Magnetic moments of TbTiFe11 (Imm2)

The starting structure is Materials Project mp-1217506.

Method
VASP relaxed the atoms and the lattice in PBE, with PBE PAW potentials (Ti_pv, Fe_pv, Tb_3), a 520 eV cutoff, Gaussian smearing of 0.1 eV and 6×6×6 k-points along the computed cell's own vectors. The spins are collinear and spin–orbit coupling is left out, so no moment has an orbital part. An atom's moment is the part within a sphere round it, so the atoms' moments needn't add up to the cell's. In a test, such moments on V to Ni lay typically 0.2 to 0.4 μB from measured ordered moments. In a test, a search of spin orders like the one below ended with antiparallel spins for three in four known antiferromagnets, and with parallel ones for seven in eight ferromagnets.

Computing times, on virtual CPUs of a shared Intel Xeon server
Method | k-points | Work | Runs | Total CPU time
PBE (VASP) | 6×6×6 | 1 cell of 13 atoms, relaxed | 6 | 22 h
A total includes any relaxation, mostly from another method's geometry, and further runs for band edges, spin states, other properties or references, whose cells and meshes can differ.

The 4f electrons of Tb are frozen in the core, as in Tb³⁺, so no computed moment includes theirs. By Hund's rules the free ion has 9 μB, from spin and orbit together, and a crystal's field can lower that. The PBE formation energy is against the pure elements, each relaxed by the same method, and has no fitted corrections. In a test on known compounds, such values lay typically 0.05 eV per atom from measured enthalpies, and over 0.18 in one case of ten. It doesn't show whether the crystal is stable against other compounds.

Results
Property | Method and value
Net spin moment of the 13-atom cell, without the 4f electrons of Tb | PBE gives 21.18 μB
Formation energy | PBE gives −0.075 eV/atom
Volume | PBE gives 13.01 Å³ per atom

In PBE the state given has antiparallel spins that don't cancel, and no gap or one of under 0.1 eV. Its spins started with sizes of 3 μB on Fe. The crystal was first relaxed from a start with parallel spins, and two other patterns of signs were then tried at that geometry. The first state is the one given. The nearest other had antiparallel spins that cancel, and lay 83 meV per atom of Fe above it. An order that wasn't tried may lie lower. The relaxation kept the symmetry of the atoms and their starting spins. Any distortions of under 0.02 Å were then averaged out.

Structure
The crystal is orthorhombic, Imm2 (No. 44), with a = 4.709 Å, b = 8.445 Å, c = 8.506 Å. These and the sites are of the conventional cell, and the computed one has 13 atoms.

Element | Site | Position | Spin moment in PBE, without the 4f electrons of Tb (μB)
Ti | 2a | 0, 0, 0.6304 | −0.83
Fe | 2b | 1/2, 0, 0.2332 | 2.23
Fe | 2b | 0, 1/2, 0.2718 | 2.02
Fe | 4d | 0, 0.2820, 0.4995 | 2.26
Fe | 8e | 0.2494, 0.2493, 0.2513 | 1.79
Fe | 2a | 0, 0, 0.3539 | 2.17
Fe | 4d | 0, 0.3561, 0.0003 | 2.48
Tb | 2a | 0, 0, 0.0057 | −0.42